Relaxed structures: HgSe

The crystal structure of HgSe was changed from P63/mmc to rocksalt, zinc blende or wurtzite. The composition was held, and the atoms and the lattice relaxed within each structure's symmetry.

HgSe (P63/mmc), unstable to distortion according to a learned potential, relaxed in r2SCAN (our DFT code):
{"group": "P6_3/mmc", "cell": {"a": 4.533, "c": 6.586}, "sites": [["Hg", "2d", "1/3", "2/3", 0.75], ["Se", "2c", "1/3", "2/3", 0.25]]}

HgSe (P63/mmc), unstable to distortion according to a learned potential, relaxed in PBEsol (our DFT code):
{"group": "P6_3/mmc", "cell": {"a": 4.545, "c": 6.239}, "sites": [["Hg", "2d", "1/3", "2/3", 0.75], ["Se", "2c", "1/3", "2/3", 0.25]]}

HgSe (P63/mmc), unstable to distortion according to a learned potential, relaxed in vdW-DF3-opt1 (Quantum ESPRESSO):
{"group": "P6_3/mmc", "cell": {"a": 4.574, "c": 6.286}, "sites": [["Hg", "2d", "1/3", "2/3", 0.75], ["Se", "2c", "1/3", "2/3", 0.25]]}

HgSe (Fm-3m), unstable to distortion according to a learned potential, relaxed in vdW-DF3-opt1 (Quantum ESPRESSO):
{"group": "Fm-3m", "cell": {"a": 5.714}, "sites": [["Hg", "4a", 0, 0, 0], ["Se", "4b", 0, 0, 0.5]]}

HgSe (Fm-3m), unstable to distortion according to a learned potential, relaxed in LDA (Quantum ESPRESSO):
{"group": "Fm-3m", "cell": {"a": 5.615}, "sites": [["Hg", "4a", 0, 0, 0], ["Se", "4b", 0, 0, 0.5]]}

HgSe (Fm-3m), unstable to distortion according to a learned potential, relaxed in r2SCAN+D3(BJ)-ATM (our DFT code):
{"group": "Fm-3m", "cell": {"a": 5.712}, "sites": [["Hg", "4a", 0, 0, 0], ["Se", "4b", 0, 0, 0.5]]}

HgSe (F-43m), relaxed in r2SCAN (our DFT code):
{"group": "F-43m", "cell": {"a": 6.183}, "sites": [["Hg", "4a", 0, 0, 0], ["Se", "4d", 0.25, 0.25, 0.75]]}

HgSe (F-43m), relaxed in vdW-DF3-opt1 (Quantum ESPRESSO):
{"group": "F-43m", "cell": {"a": 6.171}, "sites": [["Hg", "4a", 0, 0, 0], ["Se", "4d", 0.25, 0.25, 0.75]]}

HgSe (P63mc), relaxed in vdW-DF3-opt1 (Quantum ESPRESSO):
{"group": "P6_3mc", "cell": {"a": 4.361, "c": 7.143}, "sites": [["Hg", "2b", "1/3", "2/3", 0.9996], ["Se", "2b", "1/3", "2/3", 0.3748]]}

HgSe (P63mc), relaxed in r2SCAN+D3(BJ)-ATM (our DFT code):
{"group": "P6_3mc", "cell": {"a": 4.352, "c": 7.123}, "sites": [["Hg", "2b", "1/3", "2/3", 0.9995], ["Se", "2b", "1/3", "2/3", 0.3749]]}
